Relaxed structures: Y2Ni3Cu

One point defect at a time was put into Y2Ni3Cu: Ni vacancy; Y vacancy; Cu-on-Y antisite. The perfect cell has 36 atoms. Its lattice was held, and the atoms relaxed.

Y2Ni3Cu (P63/mmc), relaxed in PBEsol:
{"group": "P6_3/mmc", "cell": {"a": 5.083, "c": 8.099}, "sites": [["Cu", "2a", 0, 0, 0], ["Ni", "6h", 0.1663, 0.3327, 0.25], ["Y", "4f", "1/3", "2/3", 0.5618]]}

A neutral Ni vacancy in Y2Ni3Cu (P63/mmc), 36-atom cell, relaxed in r2SCAN:
{"group": "Amm2", "cell": {"a": 8.132, "b": 15.409, "c": 8.896}, "sites": [["Cu", "4c", 0.2522, 0, 0.6691], ["Cu", "8f", 0.2495, 0.1672, 0.1668], ["Ni", "2a", 0, 0, 0.8328], ["Ni", "4d", 0, 0.0816, 0.5838], ["Ni", "4d", 0, 0.084, 0.0853], ["Ni", "4d", 0, 0.1656, 0.3325], ["Ni", "4d", 0, 0.2495, 0.0832], ["Ni", "4e", 0.5, 0.0818, 0.7565], ["Ni", "4e", 0.5, 0.0847, 0.2399], ["Ni", "4e", 0.5, 0.1698, 0.9998], ["Ni", "4e", 0.5, 0.2494, 0.2485], ["Y", "4c", 0.1902, 0, 0.3315], ["Y", "4c", 0.3079, 0, 0.0005], ["Y", "8f", 0.1889, 0.1674, 0.8335], ["Y", "8f", 0.3092, 0.1661, 0.5012]]}

A neutral Ni vacancy in Y2Ni3Cu (P63/mmc), 36-atom cell, relaxed in PBEsol:
{"group": "Amm2", "cell": {"a": 8.099, "b": 15.249, "c": 8.804}, "sites": [["Cu", "4c", 0.2523, 0, 0.6684], ["Cu", "8f", 0.2496, 0.1672, 0.1668], ["Ni", "2a", 0, 0, 0.8335], ["Ni", "4d", 0, 0.0822, 0.5834], ["Ni", "4d", 0, 0.0836, 0.0845], ["Ni", "4d", 0, 0.1657, 0.3334], ["Ni", "4d", 0, 0.2499, 0.5829], ["Ni", "4e", 0.5, 0.0825, 0.7559], ["Ni", "4e", 0.5, 0.0838, 0.2417], ["Ni", "4e", 0.5, 0.1695, 0.9995], ["Ni", "4e", 0.5, 0.2498, 0.2493], ["Y", "4c", 0.1887, 0, 0.331], ["Y", "4c", 0.3095, 0, 0], ["Y", "8f", 0.1878, 0.1675, 0.8337], ["Y", "8f", 0.3108, 0.1657, 0.5011]]}

A neutral Y vacancy in Y2Ni3Cu (P63/mmc), 36-atom cell, relaxed in r2SCAN:
{"group": "P31m", "cell": {"a": 8.896, "c": 8.132}, "sites": [["Cu", "3c", 0, 0.6443, 0.9988], ["Cu", "3c", 0, 0.6627, 0.5017], ["Ni", "3c", 0, 0.4934, 0.2525], ["Ni", "3c", 0, 0.8354, 0.7372], ["Ni", "6d", 0.1635, 0.6632, 0.7486], ["Ni", "6d", 0.1647, 0.8163, 0.2544], ["Y", "1a", 0, 0, 0.3551], ["Y", "2b", "1/3", "2/3", 0.0429], ["Y", "2b", "1/3", "2/3", 0.4345], ["Y", "3c", 0, 0.2647, 0.9711], ["Y", "3c", 0, 0.325, 0.5755]]}

A neutral Y vacancy in Y2Ni3Cu (P63/mmc), 36-atom cell, relaxed in PBEsol:
{"group": "P31m", "cell": {"a": 8.804, "c": 8.099}, "sites": [["Cu", "3c", 0, 0.6449, 0.9992], ["Cu", "3c", 0, 0.6625, 0.5015], ["Ni", "3c", 0, 0.4934, 0.253], ["Ni", "3c", 0, 0.8352, 0.7377], ["Ni", "6d", 0.1645, 0.6627, 0.7491], ["Ni", "6d", 0.1663, 0.8184, 0.2542], ["Y", "1a", 0, 0, 0.3523], ["Y", "2b", "1/3", "2/3", 0.046], ["Y", "2b", "1/3", "2/3", 0.4349], ["Y", "3c", 0, 0.2668, 0.9684], ["Y", "3c", 0, 0.3244, 0.5751]]}

A neutral Cu-on-Y antisite in Y2Ni3Cu (P63/mmc), 36-atom cell, relaxed in r2SCAN:
{"group": "P31m", "cell": {"a": 8.896, "c": 8.132}, "sites": [["Cu", "1a", 0, 0, 0.0082], ["Cu", "3c", 0, 0.6644, 0.0024], ["Cu", "3c", 0, 0.6661, 0.5049], ["Ni", "3c", 0, 0.4995, 0.2532], ["Ni", "3c", 0, 0.8353, 0.7491], ["Ni", "6d", 0.1639, 0.6638, 0.7529], ["Ni", "6d", 0.1677, 0.8231, 0.2535], ["Y", "1a", 0, 0, 0.3611], ["Y", "2b", "1/3", "2/3", 0.055], ["Y", "2b", "1/3", "2/3", 0.4408], ["Y", "3c", 0, 0.3092, 0.9561], ["Y", "3c", 0, 0.3216, 0.5677]]}

A neutral Cu-on-Y antisite in Y2Ni3Cu (P63/mmc), 36-atom cell, relaxed in PBEsol:
{"group": "P31m", "cell": {"a": 8.804, "c": 8.099}, "sites": [["Cu", "1a", 0, 0, 0.0168], ["Cu", "3c", 0, 0.6651, 0.0022], ["Cu", "3c", 0, 0.6667, 0.5042], ["Ni", "3c", 0, 0.4995, 0.2528], ["Ni", "3c", 0, 0.8358, 0.7496], ["Ni", "6d", 0.1651, 0.6641, 0.7526], ["Ni", "6d", 0.1683, 0.8267, 0.2524], ["Y", "1a", 0, 0, 0.372], ["Y", "2b", "1/3", "2/3", 0.0571], ["Y", "2b", "1/3", "2/3", 0.4388], ["Y", "3c", 0, 0.3111, 0.9529], ["Y", "3c", 0, 0.3238, 0.5682]]}
